Relaxed structures: ScZr2Co

Films of ScZr2Co with (100) faces were cut to different thicknesses. Each has the bulk's composition, and bare surfaces. Indices refer to the conventional cell of the ordered crystal (Pnma). The in-plane lattice was held at the bulk's, and all atoms relaxed.

ScZr2Co (Pnma), relaxed in PBEsol:
{"group": "Pnma", "cell": {"a": 6.153, "b": 8.917, "c": 5.672}, "sites": [["Co", "4c", 0.1106, 0.75, 0.421], ["Sc", "4c", 0.0316, 0.25, 0.1436], ["Zr", "8d", 0.1769, 0.062, 0.6762]]}

The (100) surface of ScZr2Co (Pnma), 6.2 Å film, relaxed in r2SCAN:
16
Lattice="9.0811 0 0 0 5.7392 0 0 0 18.2536" pbc="T T F"
Zr 0.514 3.85 6.658
Zr 4.027 3.85 6.658
Co 6.811 2.588 6.85
Sc 2.27 0.829 7.309
Sc 6.811 4.774 7.933
Co 2.27 3.281 8.142
Zr 5.155 1.892 8.618
Zr 8.467 1.892 8.618
Zr 0.614 4.762 9.636
Zr 3.926 4.762 9.636
Co 6.811 0.411 10.112
Sc 2.27 1.905 10.321
Sc 6.811 3.699 10.945
Co 2.27 5.458 11.404
Zr 5.054 0.98 11.596
Zr 8.568 0.98 11.596

The (100) surface of ScZr2Co (Pnma), 6.2 Å film, relaxed in PBEsol:
16
Lattice="8.9166 0 0 0 5.6715 0 0 0 18.2536" pbc="T T F"
Zr 0.469 3.777 6.651
Zr 3.989 3.777 6.651
Co 6.687 2.554 6.869
Sc 2.229 0.81 7.334
Sc 6.687 4.74 7.939
Co 2.229 3.262 8.141
Zr 5.058 1.883 8.65
Zr 8.317 1.883 8.65
Zr 0.599 4.719 9.604
Zr 3.859 4.719 9.604
Co 6.687 0.426 10.113
Sc 2.229 1.904 10.314
Sc 6.687 3.645 10.919
Co 2.229 5.39 11.384
Zr 4.927 0.941 11.602
Zr 8.447 0.941 11.602

The (100) surface of ScZr2Co (Pnma), 9.2 Å film, relaxed in r2SCAN:
24
Lattice="9.0811 0 0 0 5.7392 0 0 0 21.3301" pbc="T T F"
Zr 0.479 3.761 6.611
Zr 4.062 3.761 6.611
Co 6.811 2.53 6.812
Sc 2.27 0.726 7.423
Sc 6.811 4.766 7.877
Co 2.27 3.237 8.074
Zr 5.183 1.855 8.579
Zr 8.439 1.855 8.579
Zr 0.58 4.692 9.579
Zr 3.961 4.692 9.579
Co 6.811 0.471 9.979
Sc 2.27 1.992 10.348
Sc 6.811 3.747 10.982
Co 2.27 5.268 11.351
Zr 5.12 1.047 11.751
Zr 8.501 1.047 11.751
Zr 0.642 3.884 12.751
Zr 3.898 3.884 12.751
Co 6.811 2.503 13.256
Sc 2.27 0.973 13.453
Sc 6.811 5.013 13.907
Co 2.27 3.21 14.519
Zr 5.019 1.978 14.719
Zr 8.603 1.978 14.719

The (100) surface of ScZr2Co (Pnma), 9.2 Å film, relaxed in PBEsol:
24
Lattice="8.9166 0 0 0 5.6715 0 0 0 21.3301" pbc="T T F"
Zr 0.457 3.698 6.619
Zr 4.001 3.698 6.619
Co 6.687 2.516 6.874
Sc 2.229 0.721 7.426
Sc 6.687 4.792 7.857
Co 2.229 3.212 8.099
Zr 5.068 1.885 8.64
Zr 8.307 1.885 8.64
Zr 0.558 4.696 9.556
Zr 3.9 4.696 9.556
Co 6.687 0.464 9.979
Sc 2.229 1.984 10.344
Sc 6.687 3.687 10.986
Co 2.229 5.208 11.351
Zr 5.016 0.976 11.775
Zr 8.358 0.976 11.775
Zr 0.609 3.787 12.69
Zr 3.849 3.787 12.69
Co 6.687 2.46 13.231
Sc 2.229 0.88 13.473
Sc 6.687 4.95 13.904
Co 2.229 3.155 14.457
Zr 4.915 1.973 14.711
Zr 8.459 1.973 14.711

The (100) surface of ScZr2Co (Pnma), 12.3 Å film, relaxed in r2SCAN:
32
Lattice="9.0811 0 0 0 5.7392 0 0 0 24.4065" pbc="T T F"
Zr 0.51 3.802 6.598
Zr 4.03 3.802 6.598
Co 6.811 2.564 6.787
Sc 2.27 0.763 7.438
Sc 6.811 4.799 7.822
Co 2.27 3.29 8.096
Zr 5.174 1.891 8.557
Zr 8.447 1.891 8.557
Zr 0.555 4.718 9.559
Zr 3.985 4.718 9.559
Co 6.811 0.481 9.921
Sc 2.27 2.035 10.394
Sc 6.811 3.744 10.94
Co 2.27 5.316 11.309
Zr 5.154 1.051 11.704
Zr 8.468 1.051 11.704
Zr 0.613 3.92 12.703
Zr 3.927 3.92 12.703
Co 6.811 2.446 13.097
Sc 2.27 0.874 13.466
Sc 6.811 4.904 14.012
Co 2.27 3.351 14.485
Zr 5.096 1.848 14.847
Zr 8.526 1.848 14.847
Zr 0.634 4.761 15.849
Zr 3.907 4.761 15.849
Co 6.811 0.42 16.311
Sc 2.27 1.929 16.585
Sc 6.811 3.632 16.968
Co 2.27 5.433 17.619
Zr 5.051 0.932 17.809
Zr 8.571 0.932 17.809

The (100) surface of ScZr2Co (Pnma), 12.3 Å film, relaxed in PBEsol:
32
Lattice="8.9166 0 0 0 5.6715 0 0 0 24.4065" pbc="T T F"
Zr 0.478 3.724 6.624
Zr 3.98 3.724 6.624
Co 6.687 2.54 6.862
Sc 2.229 0.743 7.455
Sc 6.687 4.803 7.822
Co 2.229 3.252 8.129
Zr 5.062 1.898 8.634
Zr 8.313 1.898 8.634
Zr 0.532 4.707 9.555
Zr 3.926 4.707 9.555
Co 6.687 0.475 9.954
Sc 2.229 2.008 10.391
Sc 6.687 3.678 10.943
Co 2.229 5.244 11.321
Zr 5.035 0.986 11.754
Zr 8.339 0.986 11.754
Zr 0.577 3.822 12.653
Zr 3.881 3.822 12.653
Co 6.687 2.408 13.086
Sc 2.229 0.842 13.464
Sc 6.687 4.844 14.016
Co 2.229 3.31 14.452
Zr 4.991 1.871 14.852
Zr 8.384 1.871 14.852
Zr 0.604 4.734 15.773
Zr 3.854 4.734 15.773
Co 6.687 0.416 16.278
Sc 2.229 1.967 16.585
Sc 6.687 3.579 16.951
Co 2.229 5.376 17.544
Zr 4.936 0.888 17.783
Zr 8.438 0.888 17.783

The (100) surface of ScZr2Co (Pnma), 15.4 Å film, relaxed in r2SCAN:
40
Lattice="9.0811 0 0 0 5.7392 0 0 0 27.4829" pbc="T T F"
Zr 0.507 3.77 6.594
Zr 4.033 3.77 6.594
Co 6.811 2.536 6.779
Sc 2.27 0.73 7.427
Sc 6.811 4.77 7.81
Co 2.27 3.246 8.088
Zr 5.172 1.855 8.548
Zr 8.449 1.855 8.548
Zr 0.559 4.689 9.555
Zr 3.982 4.689 9.555
Co 6.811 0.466 9.915
Sc 2.27 2.003 10.397
Sc 6.811 3.723 10.9
Co 2.27 5.279 11.313
Zr 5.136 1.028 11.69
Zr 8.485 1.028 11.69
Zr 0.589 3.892 12.673
Zr 3.952 3.892 12.673
Co 6.811 2.423 13.053
Sc 2.27 0.829 13.5
Sc 6.811 4.91 13.983
Co 2.27 3.317 14.43
Zr 5.129 1.847 14.81
Zr 8.492 1.847 14.81
Zr 0.596 4.711 15.793
Zr 3.945 4.711 15.793
Co 6.811 0.46 16.17
Sc 2.27 2.016 16.583
Sc 6.811 3.736 17.086
Co 2.27 5.273 17.568
Zr 5.099 1.05 17.928
Zr 8.522 1.05 17.928
Zr 0.632 3.884 18.935
Zr 3.909 3.884 18.935
Co 6.811 2.493 19.395
Sc 2.27 0.969 19.673
Sc 6.811 5.01 20.056
Co 2.27 3.203 20.704
Zr 5.048 1.969 20.889
Zr 8.574 1.969 20.889

The (100) surface of ScZr2Co (Pnma), 15.4 Å film, relaxed in PBEsol:
40
Lattice="8.9166 0 0 0 5.6715 0 0 0 27.4829" pbc="T T F"
Zr 0.477 3.701 6.628
Zr 3.981 3.701 6.628
Co 6.687 2.517 6.86
Sc 2.229 0.72 7.458
Sc 6.687 4.779 7.821
Co 2.229 3.222 8.132
Zr 5.062 1.873 8.631
Zr 8.313 1.873 8.631
Zr 0.535 4.685 9.56
Zr 3.923 4.685 9.56
Co 6.687 0.465 9.954
Sc 2.229 1.993 10.406
Sc 6.687 3.672 10.918
Co 2.229 5.219 11.329
Zr 5.028 0.982 11.747
Zr 8.346 0.982 11.747
Zr 0.558 3.816 12.647
Zr 3.9 3.816 12.647
Co 6.687 2.394 13.071
Sc 2.229 0.809 13.501
Sc 6.687 4.863 13.982
Co 2.229 3.278 14.412
Zr 5.016 1.856 14.836
Zr 8.359 1.856 14.836
Zr 0.57 4.689 15.736
Zr 3.888 4.689 15.736
Co 6.687 0.452 16.154
Sc 2.229 2 16.565
Sc 6.687 3.678 17.077
Co 2.229 5.207 17.529
Zr 4.993 0.987 17.923
Zr 8.382 0.987 17.923
Zr 0.604 3.799 18.852
Zr 3.855 3.799 18.852
Co 6.687 2.45 19.351
Sc 2.229 0.892 19.662
Sc 6.687 4.952 20.025
Co 2.229 3.154 20.623
Zr 4.935 1.971 20.854
Zr 8.44 1.971 20.854
